Relaxed structures: Si3N4

The outermost plane of N on both faces of a (0001) film of Si3N4 was replaced by P, As or Sb. The film has 35 atoms in its cell. They relaxed, at the in-plane lattice that an earlier step gave it.

A (0001) film of Si3N4, about 7 Å thick, relaxed in PBE (Quantum ESPRESSO):
35
Lattice="7.6855 0 0 -3.8428 6.6559 0 0 0 18.8506" pbc="T T F"
N 0 4.437 6.226
N 5.264 0.267 6.467
N 1.442 1.964 6.467
N 4.823 4.425 6.467
Si 0.053 2.746 6.707
Si -1.491 5.237 6.707
Si 1.438 5.329 6.707
Si 5.258 1.203 7.888
Si 2.256 1.5 7.888
N 3.843 2.219 7.922
Si 4.014 3.952 7.888
N -1.028 2.297 7.958
N 2.368 4.617 7.958
N -1.34 6.398 7.958
N 5.347 0.283 9.425
N 1.414 1.883 9.425
Si -0.142 2.67 9.425
N 0 4.437 9.425
N 4.767 4.489 9.425
Si 1.601 5.198 9.425
Si -1.459 5.444 9.425
N 3.843 2.219 10.929
N -1.028 2.297 10.893
N 2.368 4.617 10.893
N -1.34 6.398 10.893
Si 5.258 1.203 10.962
Si 2.256 1.5 10.962
Si 4.014 3.952 10.962
Si 0.053 2.746 12.144
Si -1.491 5.237 12.144
Si 1.438 5.329 12.144
N 5.264 0.267 12.383
N 1.442 1.964 12.383
N 4.823 4.425 12.383
N 0 4.437 12.624

A (0001) film of Si3N4, about 7 Å thick, with P for the outermost N, relaxed in PBE (Quantum ESPRESSO):
35
Lattice="7.6855 0 0 -3.8428 6.6559 0 0 0 19.4446" pbc="T T F"
P 0 4.437 5.656
N 5.42 0.333 6.768
N 1.421 1.795 6.768
N 4.687 4.527 6.768
Si -0.01 2.543 6.898
Si -1.636 5.393 6.898
Si 1.645 5.376 6.898
Si 5.276 1.228 8.205
Si 2.268 1.472 8.205
N 3.843 2.219 8.202
Si 3.984 3.955 8.205
N -1.016 2.315 8.272
N 2.346 4.619 8.272
N -1.33 6.378 8.272
N 5.327 0.293 9.722
N 1.433 1.896 9.722
Si -0.115 2.694 9.722
N 0 4.437 9.722
N 4.768 4.466 9.722
Si 1.568 5.209 9.722
Si -1.452 5.409 9.722
Si 5.276 1.228 11.24
Si 2.268 1.472 11.24
N 3.843 2.219 11.243
N -1.016 2.315 11.173
Si 3.984 3.955 11.24
N 2.346 4.619 11.173
N -1.33 6.378 11.173
Si -0.01 2.543 12.546
Si -1.636 5.393 12.546
Si 1.645 5.376 12.546
N 5.42 0.333 12.677
N 1.421 1.795 12.677
N 4.687 4.527 12.677
P 0 4.437 13.789

A (0001) film of Si3N4, about 7 Å thick, with As for the outermost N, relaxed in PBE (Quantum ESPRESSO):
35
Lattice="7.6855 0 0 -3.8428 6.6559 0 0 0 19.4446" pbc="T T F"
As 0 4.437 5.552
N 6.059 0.538 6.778
N 1.279 1.14 6.778
Si -0.312 1.878 6.772
N 4.19 4.978 6.778
Si 2.372 5.447 6.772
Si -2.06 5.987 6.772
N 3.843 2.219 8.076
Si 5.329 1.268 8.243
Si 2.276 1.406 8.243
Si 3.923 3.982 8.243
N -0.989 2.333 8.325
N 2.317 4.633 8.325
N -1.328 6.346 8.325
N 5.248 0.292 9.722
N 1.471 1.965 9.722
Si -0.098 2.75 9.722
N 0 4.437 9.722
N 4.808 4.399 9.722
Si 1.51 5.196 9.722
Si -1.412 5.366 9.722
N -0.989 2.333 11.12
N 2.317 4.633 11.12
N -1.328 6.346 11.12
Si 5.329 1.268 11.201
Si 2.276 1.406 11.201
Si 3.923 3.982 11.201
N 3.843 2.219 11.368
N 6.059 0.538 12.667
N 1.279 1.14 12.667
Si -0.312 1.878 12.673
N 4.19 4.978 12.667
Si 2.372 5.447 12.673
Si -2.06 5.987 12.673
As 0 4.437 13.893

A (0001) film of Si3N4, about 7 Å thick, with Sb for the outermost N, relaxed in PBE (Quantum ESPRESSO):
35
Lattice="7.6855 0 0 -3.8428 6.6559 0 0 0 19.4446" pbc="T T F"
Sb 0 4.437 5.393
N 6.057 0.531 6.784
N 1.275 1.145 6.784
Si -0.327 1.857 6.766
N 4.197 4.98 6.784
Si 2.398 5.445 6.766
Si -2.072 6.011 6.766
N 3.843 2.219 8.076
Si 5.329 1.267 8.246
Si 2.275 1.407 8.246
Si 3.924 3.982 8.246
N -0.99 2.335 8.322
N 2.316 4.631 8.322
N -1.326 6.346 8.322
N 5.248 0.29 9.722
N 1.47 1.965 9.722
Si -0.101 2.749 9.722
N 0 4.437 9.722
N 4.81 4.4 9.722
Si 1.512 5.194 9.722
Si -1.411 5.369 9.722
N -0.99 2.335 11.123
N 2.316 4.631 11.123
N -1.326 6.346 11.123
Si 5.329 1.267 11.198
Si 2.275 1.407 11.198
Si 3.924 3.982 11.198
N 3.843 2.219 11.369
N 6.057 0.531 12.661
N 1.275 1.145 12.661
Si -0.327 1.857 12.679
N 4.197 4.98 12.661
Si 2.398 5.445 12.679
Si -2.072 6.011 12.679
Sb 0 4.437 14.052
